Relaxed structures: WGe2

A uniaxial stress strained WGe2 along [100]. Positive strain is tensile. The atoms and the rest of the lattice relaxed, so that the only stress is the imposed one.

WGe2 (I4/mmm), relaxed in optB88-vdW (VASP):
{"group": "I4/mmm", "cell": {"a": 3.35, "c": 8.304}, "sites": [["Ge", "4e", 0, 0, 0.3381], ["W", "2a", 0, 0, 0]]}

WGe2 (I4/mmm), -0.75% uniaxial strain along [100], relaxed in r2SCAN (our DFT code):
{"group": "Immm", "cell": {"a": 3.298, "b": 3.33, "c": 8.191}, "sites": [["Ge", "4i", 0, 0, 0.3377], ["W", "2a", 0, 0, 0]]}

WGe2 (I4/mmm), -0.75% uniaxial strain along [100], relaxed in PBEsol (our DFT code):
{"group": "Immm", "cell": {"a": 3.28, "b": 3.313, "c": 8.202}, "sites": [["Ge", "4i", 0, 0, 0.3371], ["W", "2a", 0, 0, 0]]}

WGe2 (I4/mmm), -0.75% uniaxial strain along [100], relaxed in optB88-vdW (VASP):
{"group": "Immm", "cell": {"a": 3.325, "b": 3.358, "c": 8.315}, "sites": [["Ge", "4i", 0, 0, 0.3381], ["W", "2a", 0, 0, 0]]}

WGe2 (I4/mmm), -0.75% uniaxial strain along [100], relaxed in BEEF-vdW (VASP):
{"group": "Immm", "cell": {"a": 3.32, "b": 3.353, "c": 8.312}, "sites": [["Ge", "4i", 0, 0, 0.3375], ["W", "2a", 0, 0, 0]]}

WGe2 (I4/mmm), -0.75% uniaxial strain along [100], relaxed in r2SCAN+SOC (our DFT code):
{"group": "Immm", "cell": {"a": 3.299, "b": 3.331, "c": 8.19}, "sites": [["Ge", "4i", 0, 0, 0.3376], ["W", "2a", 0, 0, 0]]}

WGe2 (I4/mmm), -0.75% uniaxial strain along [100], relaxed in HSE06 (our DFT code):
{"group": "Immm", "cell": {"a": 3.291, "b": 3.323, "c": 8.16}, "sites": [["Ge", "4i", 0, 0, 0.3378], ["W", "2a", 0, 0, 0]]}

WGe2 (I4/mmm), +0.75% uniaxial strain along [100], relaxed in r2SCAN (our DFT code):
{"group": "Immm", "cell": {"a": 3.316, "b": 3.348, "c": 8.171}, "sites": [["Ge", "4i", 0, 0, 0.3377], ["W", "2a", 0, 0, 0]]}

WGe2 (I4/mmm), +0.75% uniaxial strain along [100], relaxed in PBEsol (our DFT code):
{"group": "Immm", "cell": {"a": 3.296, "b": 3.329, "c": 8.182}, "sites": [["Ge", "4i", 0, 0, 0.3371], ["W", "2a", 0, 0, 0]]}

WGe2 (I4/mmm), +0.75% uniaxial strain along [100], relaxed in optB88-vdW (VASP):
{"group": "Immm", "cell": {"a": 3.342, "b": 3.375, "c": 8.293}, "sites": [["Ge", "4i", 0, 0, 0.3381], ["W", "2a", 0, 0, 0]]}

WGe2 (I4/mmm), +0.75% uniaxial strain along [100], relaxed in BEEF-vdW (VASP):
{"group": "Immm", "cell": {"a": 3.336, "b": 3.37, "c": 8.292}, "sites": [["Ge", "4i", 0, 0, 0.3375], ["W", "2a", 0, 0, 0]]}

WGe2 (I4/mmm), +0.75% uniaxial strain along [100], relaxed in r2SCAN+SOC (our DFT code):
{"group": "Immm", "cell": {"a": 3.317, "b": 3.349, "c": 8.169}, "sites": [["Ge", "4i", 0, 0, 0.3377], ["W", "2a", 0, 0, 0]]}

WGe2 (I4/mmm), +0.75% uniaxial strain along [100], relaxed in HSE06 (our DFT code):
{"group": "Immm", "cell": {"a": 3.309, "b": 3.341, "c": 8.142}, "sites": [["Ge", "4i", 0, 0, 0.3379], ["W", "2a", 0, 0, 0]]}

WGe2 (I4/mmm), +1.5% uniaxial strain along [100], relaxed in r2SCAN (our DFT code):
{"group": "Immm", "cell": {"a": 3.309, "b": 3.373, "c": 8.162}, "sites": [["Ge", "4i", 0, 0, 0.3377], ["W", "2a", 0, 0, 0]]}

WGe2 (I4/mmm), +1.5% uniaxial strain along [100], relaxed in PBEsol (our DFT code):
{"group": "Immm", "cell": {"a": 3.288, "b": 3.354, "c": 8.173}, "sites": [["Ge", "4i", 0, 0, 0.3372], ["W", "2a", 0, 0, 0]]}

WGe2 (I4/mmm), +1.5% uniaxial strain along [100], relaxed in optB88-vdW (VASP):
{"group": "Immm", "cell": {"a": 3.334, "b": 3.4, "c": 8.284}, "sites": [["Ge", "4i", 0, 0, 0.3381], ["W", "2a", 0, 0, 0]]}

WGe2 (I4/mmm), +1.5% uniaxial strain along [100], relaxed in BEEF-vdW (VASP):
{"group": "Immm", "cell": {"a": 3.328, "b": 3.395, "c": 8.283}, "sites": [["Ge", "4i", 0, 0, 0.3375], ["W", "2a", 0, 0, 0]]}

WGe2 (I4/mmm), +1.5% uniaxial strain along [100], relaxed in r2SCAN+SOC (our DFT code):
{"group": "Immm", "cell": {"a": 3.31, "b": 3.374, "c": 8.16}, "sites": [["Ge", "4i", 0, 0, 0.3377], ["W", "2a", 0, 0, 0]]}

WGe2 (I4/mmm), +1.5% uniaxial strain along [100], relaxed in HSE06 (our DFT code):
{"group": "Immm", "cell": {"a": 3.303, "b": 3.366, "c": 8.133}, "sites": [["Ge", "4i", 0, 0, 0.3379], ["W", "2a", 0, 0, 0]]}

WGe2 (I4/mmm), +1.5% uniaxial strain along [100], other dimensions held, relaxed in r2SCAN (our DFT code):
{"group": "Immm", "cell": {"a": 3.323, "b": 3.373, "c": 8.181}, "sites": [["Ge", "4i", 0, 0, 0.3379], ["W", "2a", 0, 0, 0]]}

WGe2 (I4/mmm), +1.5% uniaxial strain along [100], other dimensions held, relaxed in PBEsol (our DFT code):
{"group": "Immm", "cell": {"a": 3.305, "b": 3.354, "c": 8.192}, "sites": [["Ge", "4i", 0, 0, 0.3373], ["W", "2a", 0, 0, 0]]}

WGe2 (I4/mmm), +1.5% uniaxial strain along [100], other dimensions held, relaxed in optB88-vdW (VASP):
{"group": "Immm", "cell": {"a": 3.35, "b": 3.4, "c": 8.304}, "sites": [["Ge", "4i", 0, 0, 0.3383], ["W", "2a", 0, 0, 0]]}

WGe2 (I4/mmm), +1.5% uniaxial strain along [100], other dimensions held, relaxed in BEEF-vdW (VASP):
{"group": "Immm", "cell": {"a": 3.345, "b": 3.395, "c": 8.302}, "sites": [["Ge", "4i", 0, 0, 0.3376], ["W", "2a", 0, 0, 0]]}

WGe2 (I4/mmm), +1.5% uniaxial strain along [100], other dimensions held, relaxed in r2SCAN+SOC (our DFT code):
{"group": "Immm", "cell": {"a": 3.324, "b": 3.374, "c": 8.179}, "sites": [["Ge", "4i", 0, 0, 0.3379], ["W", "2a", 0, 0, 0]]}

WGe2 (I4/mmm), +1.5% uniaxial strain along [100], other dimensions held, relaxed in HSE06 (our DFT code):
{"group": "Immm", "cell": {"a": 3.316, "b": 3.366, "c": 8.151}, "sites": [["Ge", "4i", 0, 0, 0.338], ["W", "2a", 0, 0, 0]]}
